Relaxed structures: CuS

The crystal structure of CuS was changed from P63/mmc to zinc blende, P3m1, wurtzite or rocksalt. The composition was held, and the atoms and the lattice relaxed within each structure's symmetry.

CuS (P63/mmc), relaxed in r2SCAN+D3(BJ) (VASP):
{"group": "P6_3/mmc", "cell": {"a": 3.749, "c": 16.204}, "sites": [["Cu", "2d", "1/3", "2/3", 0.75], ["Cu", "4f", "1/3", "2/3", 0.107], ["S", "2c", "1/3", "2/3", 0.25], ["S", "4e", 0, 0, 0.0643]]}

CuS (P63/mmc), relaxed in rev-vdW-DF2 (VASP):
{"group": "P6_3/mmc", "cell": {"a": 3.787, "c": 16.371}, "sites": [["Cu", "2d", "1/3", "2/3", 0.75], ["Cu", "4f", "1/3", "2/3", 0.1068], ["S", "2c", "1/3", "2/3", 0.25], ["S", "4e", 0, 0, 0.0646]]}

CuS (P63/mmc), relaxed in LDA (GPAW):
{"group": "P6_3/mmc", "cell": {"a": 3.708, "c": 16.04}, "sites": [["Cu", "2d", "1/3", "2/3", 0.75], ["Cu", "4f", "1/3", "2/3", 0.1075], ["S", "2c", "1/3", "2/3", 0.25], ["S", "4e", 0, 0, 0.0653]]}

CuS (F-43m), relaxed in r2SCAN+D3(BJ) (VASP):
{"group": "F-43m", "cell": {"a": 5.132}, "sites": [["Cu", "4c", 0.25, 0.25, 0.25], ["S", "4a", 0, 0, 0]]}

CuS (F-43m), relaxed in rev-vdW-DF2 (VASP):
{"group": "F-43m", "cell": {"a": 5.185}, "sites": [["Cu", "4c", 0.25, 0.25, 0.25], ["S", "4a", 0, 0, 0]]}

CuS (F-43m), relaxed in LDA (GPAW):
{"group": "F-43m", "cell": {"a": 5.082}, "sites": [["Cu", "4c", 0.25, 0.25, 0.25], ["S", "4a", 0, 0, 0]]}

CuS (P63mc), relaxed in r2SCAN+D3(BJ) (VASP):
{"group": "P6_3mc", "cell": {"a": 3.549, "c": 6.189}, "sites": [["Cu", "2b", "1/3", "2/3", 0.0089], ["S", "2b", "1/3", "2/3", 0.3671]]}

CuS (P63mc), relaxed in rev-vdW-DF2 (VASP):
{"group": "P6_3mc", "cell": {"a": 3.583, "c": 6.253}, "sites": [["Cu", "2b", "1/3", "2/3", 0.0091], ["S", "2b", "1/3", "2/3", 0.3669]]}

CuS (Fm-3m), unstable to distortion according to a learned potential, relaxed in r2SCAN+D3(BJ) (VASP):
{"group": "Fm-3m", "cell": {"a": 4.822}, "sites": [["Cu", "4a", 0, 0, 0], ["S", "4b", 0, 0, 0.5]]}

CuS (Fm-3m), unstable to distortion according to a learned potential, relaxed in rev-vdW-DF2 (VASP):
{"group": "Fm-3m", "cell": {"a": 4.866}, "sites": [["Cu", "4a", 0, 0, 0], ["S", "4b", 0, 0, 0.5]]}

CuS (Fm-3m), unstable to distortion according to a learned potential, relaxed in LDA (GPAW):
{"group": "Fm-3m", "cell": {"a": 4.766}, "sites": [["Cu", "4a", 0, 0, 0], ["S", "4b", 0, 0, 0.5]]}
